Relaxed structures: ZnN2H4Te

One point defect at a time was put into ZnN2H4Te: H vacancy (site 3 of 4); H vacancy (site 4 of 4). The perfect cell has 32 atoms. Its lattice was held, and the atoms relaxed.

ZnN2H4Te (P21), relaxed in HSE06:
{"group": "P2_1", "cell": {"a": 4.22, "b": 6.985, "c": 7.659, "beta": 100.06}, "sites": [["H", "2a", 0.0928, 0.8977, 0.8545], ["H", "2a", 0.1871, 0.2378, 0.2162], ["H", "2a", 0.2478, 0.4306, 0.9553], ["H", "2a", 0.3697, 0.5952, 0.1038], ["N", "2a", 0.1459, 0.3807, 0.1982], ["N", "2a", 0.3537, 0.4513, 0.0841], ["Te", "2a", 0.2136, 0.8739, 0.3754], ["Zn", "2a", 0.2316, 0.5035, 0.4538]]}

ZnN2H4Te (P21), relaxed in r2SCAN:
{"group": "P2_1", "cell": {"a": 4.212, "b": 6.928, "c": 7.376, "beta": 99.26}, "sites": [["H", "2a", 0.0825, 0.8996, 0.8699], ["H", "2a", 0.191, 0.2356, 0.2056], ["H", "2a", 0.2738, 0.4306, 0.9388], ["H", "2a", 0.3876, 0.5965, 0.093], ["N", "2a", 0.1536, 0.3805, 0.1885], ["N", "2a", 0.3749, 0.4509, 0.073], ["Te", "2a", 0.2193, 0.8742, 0.3734], ["Zn", "2a", 0.2302, 0.5027, 0.4512]]}

ZnN2H4Te (P21), relaxed in r2SCAN+rVV10:
{"group": "P2_1", "cell": {"a": 4.186, "b": 6.848, "c": 7.226, "beta": 99.48}, "sites": [["H", "2a", 0.0724, 0.8981, 0.8821], ["H", "2a", 0.2025, 0.2316, 0.1961], ["H", "2a", 0.294, 0.4362, 0.9295], ["H", "2a", 0.4046, 0.6, 0.0919], ["N", "2a", 0.1645, 0.3785, 0.1805], ["N", "2a", 0.3923, 0.453, 0.0678], ["Te", "2a", 0.2151, 0.8738, 0.37], ["Zn", "2a", 0.2314, 0.4994, 0.4481]]}

A neutral H vacancy (site 3 of 4) in ZnN2H4Te (P21), 32-atom cell, spin-polarized, relaxed in HSE06:
31
Lattice="2.9855 0 7.5011 -4.2191 6.9853 0.0583 -4.2191 -6.9853 0.0583" pbc="T T T"
H -7.291 0.124 0.19
H -5.355 -3.93 0.434
H -5.369 3.03 0.427
N -2.781 -0.306 0.69
N -6.996 -0.645 0.793
H -2.752 0.7 0.837
H -0.555 -0.734 1.104
H -4.741 -0.714 1.164
N -3.836 6.037 1.516
N -3.8 -0.812 1.556
H -3.635 -1.807 1.693
H -3.775 5.084 1.878
Te -3.781 -4.328 2.887
Te -3.776 2.634 2.918
Zn -3.783 0.048 3.485
Zn 0.47 0.122 3.492
Zn -1.649 -3.44 4.165
Zn -1.644 3.551 4.169
Te -1.638 -0.844 4.72
Te -5.862 -0.84 4.813
H -1.742 -5.273 5.972
H -1.779 1.705 5.967
N -1.616 -4.27 6.102
N -1.616 2.701 6.099
H -0.679 -4.128 6.491
H -0.677 2.811 6.493
H -2.733 -2.795 6.818
H -2.638 4.22 6.833
N -2.654 -3.799 6.965
N -2.638 3.211 6.958
H -0.076 -0.453 7.222

A neutral H vacancy (site 3 of 4) in ZnN2H4Te (P21), 32-atom cell, spin-polarized, relaxed in PBEsol:
31
Lattice="2.9469 0 7.2427 -4.1269 6.8373 0.0414 -4.1269 -6.8373 0.0414" pbc="T T T"
H -5.324 -3.824 0.515
H -5.33 2.976 0.505
N -6.794 -0.685 0.646
N -2.636 -0.292 0.603
H -2.607 0.727 0.77
H -4.642 -0.692 1.009
H -0.567 -0.725 1.002
N -3.694 -0.8 1.431
N -3.733 5.89 1.399
H -3.542 -1.815 1.568
H -3.686 4.928 1.795
Te -3.657 -4.205 2.701
Te -3.651 2.594 2.749
Zn -3.695 0.04 3.326
Zn 0.48 0.125 3.308
Zn -1.577 -3.364 4.034
Zn -1.564 3.476 4.04
Te -1.582 -0.801 4.587
Te -5.732 -0.799 4.682
H -1.703 -5.199 5.796
H -1.721 1.622 5.789
N -1.58 -4.18 5.933
N -1.564 2.635 5.928
H -0.632 -4.034 6.347
H -0.614 2.753 6.347
H -2.728 -2.686 6.616
H -2.611 4.171 6.621
N -2.65 -3.705 6.766
N -2.621 3.148 6.755
H 0.048 -0.417 6.851
H -4.141 0.064 7.239

A neutral H vacancy (site 3 of 4) in ZnN2H4Te (P21), 32-atom cell, spin-polarized, relaxed in r2SCAN:
31
Lattice="3.0529 0 7.2685 -4.2122 6.9281 0.0159 -4.2122 -6.9281 0.0159" pbc="T T T"
H -7.181 0.147 0.03
H -5.489 -3.877 0.475
H -5.505 2.993 0.469
N -6.901 -0.644 0.617
N -2.63 -0.292 0.563
H -2.619 0.717 0.713
H -4.623 -0.686 0.949
H -0.491 -0.719 0.986
N -3.703 -0.801 1.388
N -3.771 5.986 1.375
H -3.554 -1.803 1.506
H -3.724 5.022 1.714
Te -3.718 -4.3 2.718
Te -3.712 2.607 2.762
Zn -3.724 0.035 3.31
Zn 0.52 0.099 3.341
Zn -1.605 -3.421 4.014
Zn -1.592 3.51 4.021
Te -5.811 -0.838 4.606
Te -1.593 -0.842 4.559
H -1.735 -5.243 5.82
H -1.764 1.67 5.811
N -1.618 -4.236 5.935
N -1.607 2.671 5.934
H -0.697 -4.082 6.363
H -0.683 2.788 6.369
H -2.771 -2.756 6.609
H -2.652 4.195 6.646
N -2.703 -3.761 6.764
N -2.677 3.182 6.76
H 0.175 -0.435 6.851

A neutral H vacancy (site 3 of 4) in ZnN2H4Te (P21), 32-atom cell, spin-polarized, relaxed in r2SCAN+rVV10:
31
Lattice="3.0276 0 7.1142 -4.1859 6.8484 0.0184 -4.1859 -6.8484 0.0184" pbc="T T T"
H -5.52 -3.806 0.527
N -2.554 -0.273 0.517
H -5.544 2.963 0.523
N -6.811 -0.613 0.573
H -2.55 0.735 0.685
H -4.555 -0.679 0.851
H -0.463 -0.703 0.905
N -3.644 -0.798 1.309
N -3.719 5.916 1.306
H -3.495 -1.804 1.414
H -3.674 4.941 1.621
Te -3.698 -4.249 2.632
Te -3.693 2.579 2.68
Zn -3.695 0.019 3.226
Zn 0.527 0.08 3.251
Zn -1.597 -3.395 3.944
Zn -1.58 3.454 3.955
Te -5.762 -0.827 4.544
Te -1.575 -0.83 4.493
H -1.767 -5.21 5.75
H -1.783 1.619 5.741
N -1.646 -4.201 5.855
N -1.631 2.623 5.858
H -0.731 -4.047 6.298
H -0.716 2.747 6.313
H -2.806 -2.703 6.482
H -2.696 4.154 6.527
H 0.242 -0.397 6.643
N -2.744 -3.708 6.655
N -2.722 3.14 6.651
H -4.055 0.195 7.119

A neutral H vacancy (site 4 of 4) in ZnN2H4Te (P21), 32-atom cell, spin-polarized, relaxed in HSE06:
31
Lattice="2.9855 0 7.5011 -4.2191 6.9853 0.0583 -4.2191 -6.9853 0.0583" pbc="T T T"
H -7.302 0.086 0.151
H -5.367 -3.969 0.395
H -5.381 2.993 0.387
N -2.789 -0.343 0.652
N -7.007 -0.683 0.754
H -2.759 0.663 0.8
H -4.749 -0.751 1.125
H -0.565 -0.773 1.068
N -3.809 -0.849 1.518
N -3.845 5.998 1.478
H -3.644 -1.844 1.654
H -3.783 5.046 1.841
Te -3.791 -4.367 2.848
Te -3.787 2.596 2.88
Zn -3.792 0.01 3.446
Zn 0.46 0.084 3.454
Zn -1.66 -3.478 4.127
Zn -1.655 3.513 4.13
Te -1.648 -0.882 4.681
Te -5.872 -0.878 4.774
H -1.753 -5.311 5.934
H -1.791 1.668 5.928
N -1.628 -4.308 6.064
N -1.627 2.664 6.06
H -0.691 -4.165 6.453
H -0.688 2.773 6.454
H -2.745 -2.834 6.78
H -2.648 4.183 6.794
N -2.666 -3.837 6.927
N -2.65 3.174 6.918
H -0.083 -0.49 7.184

A neutral H vacancy (site 4 of 4) in ZnN2H4Te (P21), 32-atom cell, spin-polarized, relaxed in PBEsol:
31
Lattice="2.9469 0 7.2427 -4.1269 6.8373 0.0414 -4.1269 -6.8373 0.0414" pbc="T T T"
H -5.333 -3.864 0.478
H -5.341 2.941 0.467
N -6.805 -0.723 0.609
N -2.643 -0.328 0.566
H -2.616 0.691 0.733
H -0.578 -0.76 0.967
H -4.65 -0.729 0.972
N -3.702 -0.837 1.394
N -3.744 5.855 1.363
H -3.55 -1.851 1.531
H -3.698 4.892 1.759
Te -3.668 -4.242 2.663
Te -3.663 2.557 2.711
Zn -3.705 0.004 3.289
Zn 0.47 0.088 3.272
Zn -1.588 -3.4 3.997
Zn -1.575 3.439 4.002
Te -5.741 -0.836 4.645
Te -1.592 -0.838 4.551
H -1.712 -5.237 5.757
H -1.733 1.585 5.752
N -1.591 -4.218 5.895
N -1.576 2.598 5.891
H -0.642 -4.072 6.308
H -0.626 2.716 6.31
H -2.74 -2.725 6.58
H -2.623 4.135 6.582
N -2.66 -3.745 6.729
N -2.633 3.111 6.717
H 0.041 -0.454 6.815
H -4.151 0.027 7.202

A neutral H vacancy (site 4 of 4) in ZnN2H4Te (P21), 32-atom cell, spin-polarized, relaxed in r2SCAN:
31
Lattice="3.0529 0 7.2685 -4.2122 6.9281 0.0159 -4.2122 -6.9281 0.0159" pbc="T T T"
H -5.491 -3.921 0.44
H -5.508 2.953 0.432
N -2.65 -0.328 0.525
N -6.918 -0.69 0.575
H -2.641 0.681 0.675
H -0.509 -0.755 0.944
H -4.642 -0.724 0.916
N -3.79 5.949 1.335
N -3.721 -0.837 1.353
H -3.571 -1.84 1.47
H -3.747 4.985 1.677
Te -3.724 -4.334 2.681
Te -3.72 2.571 2.726
Zn -3.738 -0.002 3.275
Zn 0.505 0.064 3.298
Zn -1.612 -3.457 3.978
Zn -1.599 3.475 3.984
Te -1.605 -0.877 4.521
Te -5.828 -0.873 4.567
H -1.741 -5.281 5.782
H -1.761 1.635 5.774
N -1.622 -4.274 5.899
N -1.609 2.636 5.897
H -0.7 -4.122 6.325
H -0.685 2.757 6.331
H -2.771 -2.793 6.58
H -2.66 4.155 6.611
N -2.705 -3.8 6.731
N -2.681 3.142 6.724
H 0.151 -0.47 6.814
H -4.142 0.098 7.252

A neutral H vacancy (site 4 of 4) in ZnN2H4Te (P21), 32-atom cell, spin-polarized, relaxed in r2SCAN+rVV10:
31
Lattice="3.0276 0 7.1142 -4.1859 6.8484 0.0184 -4.1859 -6.8484 0.0184" pbc="T T T"
H -5.53 -3.844 0.491
N -6.825 -0.655 0.535
N -2.565 -0.308 0.48
H -5.554 2.93 0.486
H -2.565 0.7 0.647
H -4.566 -0.718 0.815
H -0.478 -0.738 0.868
N -3.654 -0.836 1.272
N -3.734 5.879 1.269
H -3.503 -1.841 1.378
H -3.692 4.904 1.584
Te -3.707 -4.286 2.596
Te -3.702 2.541 2.644
Zn -3.706 -0.019 3.191
Zn 0.515 0.043 3.214
Zn -1.606 -3.433 3.908
Zn -1.589 3.417 3.918
Te -5.774 -0.865 4.507
Te -1.586 -0.867 4.457
H -1.774 -5.248 5.715
H -1.792 1.584 5.707
N -1.655 -4.239 5.82
N -1.64 2.587 5.822
H -0.739 -4.084 6.264
H -0.725 2.711 6.276
H -2.817 -2.742 6.445
H -2.705 4.119 6.489
N -2.754 -3.747 6.619
H 0.231 -0.433 6.606
N -2.731 3.106 6.615
H -4.066 0.156 7.082
